Relaxed structures: Mo2SeTe3

The Se and Te atoms of Mo2SeTe3 were arranged in different patterns on the sites that they share. All patterns used one cell of 12 atoms with 8 of these sites, and the atoms and the lattice relaxed.

Mo2SeTe3 (P-3m1), P-3m1 order with 20% unlike pairs, relaxed in rev-vdW-DF2 (Quantum ESPRESSO):
{"group": "P-3m1", "cell": {"a": 3.486, "c": 27.704}, "sites": [["Mo", "2d", "1/3", "2/3", 0.1284], ["Mo", "2d", "1/3", "2/3", 0.6292], ["Se", "2d", "1/3", "2/3", 0.313], ["Te", "2d", "1/3", "2/3", 0.4377], ["Te", "2d", "1/3", "2/3", 0.8052], ["Te", "2d", "1/3", "2/3", 0.9381]]}

Mo2SeTe3 (P3m1), P3m1 order with 20% unlike pairs, relaxed in rev-vdW-DF2 (Quantum ESPRESSO) (doubtful):
{"group": "P3m1", "cell": {"a": 3.486, "c": 13.834}, "sites": [["Mo", "1a", 0, 0, 0.762], ["Mo", "1c", "2/3", "1/3", 0.2469], ["Se", "1a", 0, 0, 0.1315], ["Te", "1a", 0, 0, 0.3811], ["Te", "1c", "2/3", "1/3", 0.629], ["Te", "1c", "2/3", "1/3", 0.8953]]}

Mo2SeTe3 (P-3m1), P-3m1 order with 5% unlike pairs, relaxed in rev-vdW-DF2 (Quantum ESPRESSO) (doubtful):
{"group": "P-3m1", "cell": {"a": 3.486, "c": 27.716}, "sites": [["Mo", "2d", "1/3", "2/3", 0.1142], ["Mo", "2d", "1/3", "2/3", 0.6283], ["Se", "2d", "1/3", "2/3", 0.9434], ["Te", "2d", "1/3", "2/3", 0.3052], ["Te", "2d", "1/3", "2/3", 0.4381], ["Te", "2d", "1/3", "2/3", 0.8188]]}
